Relaxed structures: CaF2

In CaF2, one Ca atom in 8 was replaced by Cu, Hf or W. All runs used one cell of 24 atoms, in which the atoms and the lattice relaxed.

CaF2 (Fm-3m), relaxed in r2SCAN+D3(BJ)-ATM (our DFT code):
{"group": "Fm-3m", "cell": {"a": 5.425}, "sites": [["Ca", "4a", 0, 0, 0], ["F", "8c", 0.25, 0.25, 0.25]]}

CaF2 (Fm-3m), relaxed in PBE0 (our DFT code):
{"group": "Fm-3m", "cell": {"a": 5.464}, "sites": [["Ca", "4a", 0, 0, 0], ["F", "8c", 0.25, 0.25, 0.25]]}

CaF2 (Fm-3m), relaxed in LDA+U (SIESTA):
{"group": "Fm-3m", "cell": {"a": 5.325}, "sites": [["Ca", "4a", 0, 0, 0], ["F", "8c", 0.25, 0.25, 0.25]]}

Cu substituting for Ca in CaF2 (Fm-3m), 1 in 8, spin-polarized, relaxed in HSE06 (our DFT code):
{"group": "Imm2", "cell": {"a": 7.428, "b": 7.964, "c": 10.921}, "sites": [["Ca", "2a", 0, 0, 0.5051], ["Ca", "2b", 0, 0.5, 0.5009], ["Ca", "2b", 0, 0.5, 0.9992], ["Ca", "8e", 0.2492, 0.2488, 0.2496], ["Cu", "2a", 0, 0, 0.0057], ["F", "4c", 0.2016, 0, 0.8885], ["F", "4c", 0.2152, 0, 0.1203], ["F", "4c", 0.229, 0, 0.3726], ["F", "4c", 0.2412, 0, 0.6344], ["F", "4d", 0, 0.2612, 0.6182], ["F", "4d", 0, 0.2648, 0.1223], ["F", "4d", 0, 0.2753, 0.3732], ["F", "4d", 0, 0.2822, 0.8644]]}

Cu substituting for Ca in CaF2 (Fm-3m), 1 in 8, spin-polarized, relaxed in PBEsol (our DFT code):
{"group": "Imm2", "cell": {"a": 7.365, "b": 7.894, "c": 10.826}, "sites": [["Ca", "2a", 0, 0, 0.5041], ["Ca", "2b", 0, 0.5, 0.5009], ["Ca", "2b", 0, 0.5, 0.9995], ["Ca", "8e", 0.2493, 0.249, 0.2496], ["Cu", "2a", 0, 0, 0.0043], ["F", "4c", 0.2043, 0, 0.8871], ["F", "4c", 0.2154, 0, 0.1192], ["F", "4c", 0.2308, 0, 0.3714], ["F", "4c", 0.2408, 0, 0.6339], ["F", "4d", 0, 0.2614, 0.6189], ["F", "4d", 0, 0.2659, 0.124], ["F", "4d", 0, 0.2729, 0.3747], ["F", "4d", 0, 0.2796, 0.8659]]}

Cu substituting for Ca in CaF2 (Fm-3m), 1 in 8, spin-polarized, relaxed in r2SCAN (our DFT code):
{"group": "Imm2", "cell": {"a": 7.396, "b": 7.893, "c": 10.848}, "sites": [["Ca", "2a", 0, 0, 0.5034], ["Ca", "2b", 0, 0.5, 0.5009], ["Ca", "2b", 0, 0.5, 0.9995], ["Ca", "8e", 0.2495, 0.2491, 0.2497], ["Cu", "2a", 0, 0, 0.0039], ["F", "4c", 0.2053, 0, 0.8867], ["F", "4c", 0.2163, 0, 0.1191], ["F", "4c", 0.2327, 0, 0.3714], ["F", "4c", 0.2421, 0, 0.6333], ["F", "4d", 0, 0.2606, 0.6194], ["F", "4d", 0, 0.2635, 0.1232], ["F", "4d", 0, 0.2708, 0.375], ["F", "4d", 0, 0.2768, 0.8673]]}

Cu substituting for Ca in CaF2 (Fm-3m), 1 in 8, spin-polarized, relaxed in r2SCAN+D3(BJ)-ATM (our DFT code):
{"group": "Imm2", "cell": {"a": 7.38, "b": 7.863, "c": 10.814}, "sites": [["Ca", "2a", 0, 0, 0.5034], ["Ca", "2b", 0, 0.5, 0.5007], ["Ca", "2b", 0, 0.5, 0.9993], ["Ca", "8e", 0.2495, 0.2491, 0.2496], ["Cu", "2a", 0, 0, 0.0041], ["F", "4c", 0.2066, 0, 0.8866], ["F", "4c", 0.2171, 0, 0.1193], ["F", "4c", 0.2335, 0, 0.3715], ["F", "4c", 0.2427, 0, 0.6333], ["F", "4d", 0, 0.2602, 0.6194], ["F", "4d", 0, 0.2625, 0.1228], ["F", "4d", 0, 0.27, 0.375], ["F", "4d", 0, 0.2755, 0.8677]]}

Cu substituting for Ca in CaF2 (Fm-3m), 1 in 8, spin-polarized, relaxed in PBE0 (our DFT code):
{"group": "Imm2", "cell": {"a": 7.429, "b": 7.95, "c": 10.914}, "sites": [["Ca", "2a", 0, 0, 0.508], ["Ca", "2b", 0, 0.5, 0.5014], ["Ca", "2b", 0, 0.5, 0.9989], ["Ca", "8e", 0.2489, 0.2479, 0.2493], ["Cu", "2a", 0, 0, 0.0085], ["F", "4c", 0.1989, 0, 0.8909], ["F", "4c", 0.2204, 0, 0.123], ["F", "4c", 0.2261, 0, 0.3749], ["F", "4c", 0.2454, 0, 0.6362], ["F", "4d", 0, 0.2576, 0.6164], ["F", "4d", 0, 0.2591, 0.1185], ["F", "4d", 0, 0.2796, 0.3705], ["F", "4d", 0, 0.2865, 0.8611]]}

Hf substituting for Ca in CaF2 (Fm-3m), 1 in 8, spin-polarized, relaxed in HSE06 (our DFT code):
{"group": "Fm-3m", "cell": {"a": 10.909}, "sites": [["Ca", "4b", 0, 0, 0.5], ["Ca", "24d", 0, 0.25, 0.25], ["F", "32f", 0.1242, 0.1242, 0.1242], ["F", "32f", 0.1255, 0.1255, 0.3745], ["Hf", "4a", 0, 0, 0]]}

Hf substituting for Ca in CaF2 (Fm-3m), 1 in 8, spin-polarized, relaxed in PBEsol (our DFT code):
{"group": "Fm-3m", "cell": {"a": 10.814}, "sites": [["Ca", "4b", 0, 0, 0.5], ["Ca", "24d", 0, 0.25, 0.25], ["F", "32f", 0.1233, 0.1233, 0.1233], ["F", "32f", 0.126, 0.126, 0.374], ["Hf", "4a", 0, 0, 0]]}

Hf substituting for Ca in CaF2 (Fm-3m), 1 in 8, spin-polarized, relaxed in r2SCAN (our DFT code):
{"group": "Fm-3m", "cell": {"a": 10.857}, "sites": [["Ca", "4b", 0, 0, 0.5], ["Ca", "24d", 0, 0.25, 0.25], ["F", "32f", 0.1241, 0.1241, 0.1241], ["F", "32f", 0.1256, 0.1256, 0.3744], ["Hf", "4a", 0, 0, 0]]}

Hf substituting for Ca in CaF2 (Fm-3m), 1 in 8, spin-polarized, relaxed in r2SCAN+D3(BJ)-ATM (our DFT code):
{"group": "Fm-3m", "cell": {"a": 10.826}, "sites": [["Ca", "4b", 0, 0, 0.5], ["Ca", "24d", 0, 0.25, 0.25], ["F", "32f", 0.1242, 0.1242, 0.1242], ["F", "32f", 0.1256, 0.1256, 0.3744], ["Hf", "4a", 0, 0, 0]]}

Hf substituting for Ca in CaF2 (Fm-3m), 1 in 8, spin-polarized, relaxed in PBE0 (our DFT code):
{"group": "Fm-3m", "cell": {"a": 10.902}, "sites": [["Ca", "4b", 0, 0, 0.5], ["Ca", "24d", 0, 0.25, 0.25], ["F", "32f", 0.1242, 0.1242, 0.1242], ["F", "32f", 0.1255, 0.1255, 0.3745], ["Hf", "4a", 0, 0, 0]]}

Hf substituting for Ca in CaF2 (Fm-3m), 1 in 8, spin-polarized, relaxed in LDA+U (SIESTA):
{"group": "Fm-3m", "cell": {"a": 10.627}, "sites": [["Ca", "4b", 0, 0, 0.5], ["Ca", "24d", 0, 0.25, 0.25], ["F", "32f", 0.1231, 0.1231, 0.1231], ["F", "32f", 0.126, 0.126, 0.374], ["Hf", "4a", 0, 0, 0]]}

W substituting for Ca in CaF2 (Fm-3m), 1 in 8, spin-polarized, relaxed in HSE06 (our DFT code):
{"group": "C2/m", "cell": {"a": 13.183, "b": 7.836, "c": 7.763, "beta": 124.03}, "sites": [["Ca", "2a", 0, 0, 0], ["Ca", "2b", 0, 0.5, 0], ["Ca", "2d", 0, 0.5, 0.5], ["Ca", "4e", 0.25, 0.25, 0], ["Ca", "4f", 0.25, 0.25, 0.5], ["F", "4i", 0.1103, 0, 0.3782], ["F", "4i", 0.1165, 0.5, 0.8698], ["F", "4i", 0.1357, 0.5, 0.3913], ["F", "4i", 0.1438, 0, 0.9265], ["F", "8j", 0.1232, 0.2537, 0.6288], ["F", "8j", 0.1244, 0.2521, 0.1369], ["W", "2c", 0, 0, 0.5]]}

W substituting for Ca in CaF2 (Fm-3m), 1 in 8, spin-polarized, relaxed in PBEsol (our DFT code):
{"group": "C2/m", "cell": {"a": 13.077, "b": 7.776, "c": 7.69, "beta": 124.11}, "sites": [["Ca", "2a", 0, 0, 0], ["Ca", "2b", 0, 0.5, 0], ["Ca", "2d", 0, 0.5, 0.5], ["Ca", "4e", 0.25, 0.25, 0], ["Ca", "4f", 0.25, 0.25, 0.5], ["F", "4i", 0.1111, 0, 0.3795], ["F", "4i", 0.1168, 0.5, 0.8694], ["F", "4i", 0.1353, 0.5, 0.3905], ["F", "4i", 0.1443, 0, 0.9283], ["F", "8j", 0.1226, 0.2531, 0.6273], ["F", "8j", 0.1244, 0.2521, 0.1368], ["W", "2c", 0, 0, 0.5]]}

W substituting for Ca in CaF2 (Fm-3m), 1 in 8, spin-polarized, relaxed in r2SCAN (our DFT code):
{"group": "C2/m", "cell": {"a": 13.13, "b": 7.805, "c": 7.718, "beta": 124.22}, "sites": [["Ca", "2a", 0, 0, 0], ["Ca", "2b", 0, 0.5, 0], ["Ca", "2d", 0, 0.5, 0.5], ["Ca", "4e", 0.25, 0.25, 0], ["Ca", "4f", 0.25, 0.25, 0.5], ["F", "4i", 0.1116, 0, 0.379], ["F", "4i", 0.1172, 0.5, 0.8698], ["F", "4i", 0.1346, 0.5, 0.3887], ["F", "4i", 0.1438, 0, 0.9269], ["F", "8j", 0.1226, 0.254, 0.6269], ["F", "8j", 0.1244, 0.252, 0.1361], ["W", "2c", 0, 0, 0.5]]}

W substituting for Ca in CaF2 (Fm-3m), 1 in 8, spin-polarized, relaxed in r2SCAN+D3(BJ)-ATM (our DFT code):
{"group": "C2/m", "cell": {"a": 13.096, "b": 7.785, "c": 7.694, "beta": 124.24}, "sites": [["Ca", "2a", 0, 0, 0], ["Ca", "2b", 0, 0.5, 0], ["Ca", "2d", 0, 0.5, 0.5], ["Ca", "4e", 0.25, 0.25, 0], ["Ca", "4f", 0.25, 0.25, 0.5], ["F", "4i", 0.1121, 0, 0.379], ["F", "4i", 0.1175, 0.5, 0.87], ["F", "4i", 0.1343, 0.5, 0.3881], ["F", "4i", 0.1435, 0, 0.926], ["F", "8j", 0.1226, 0.2541, 0.6268], ["F", "8j", 0.1244, 0.2519, 0.1358], ["W", "2c", 0, 0, 0.5]]}

W substituting for Ca in CaF2 (Fm-3m), 1 in 8, spin-polarized, relaxed in PBE0 (our DFT code):
{"group": "C2/m", "cell": {"a": 13.175, "b": 7.83, "c": 7.758, "beta": 124.04}, "sites": [["Ca", "2a", 0, 0, 0], ["Ca", "2b", 0, 0.5, 0], ["Ca", "2d", 0, 0.5, 0.5], ["Ca", "4e", 0.25, 0.25, 0], ["Ca", "4f", 0.25, 0.25, 0.5], ["F", "4i", 0.1104, 0, 0.3783], ["F", "4i", 0.1166, 0.5, 0.8698], ["F", "4i", 0.1356, 0.5, 0.3911], ["F", "4i", 0.1437, 0, 0.9263], ["F", "8j", 0.1233, 0.2539, 0.6288], ["F", "8j", 0.1244, 0.2521, 0.1369], ["W", "2c", 0, 0, 0.5]]}
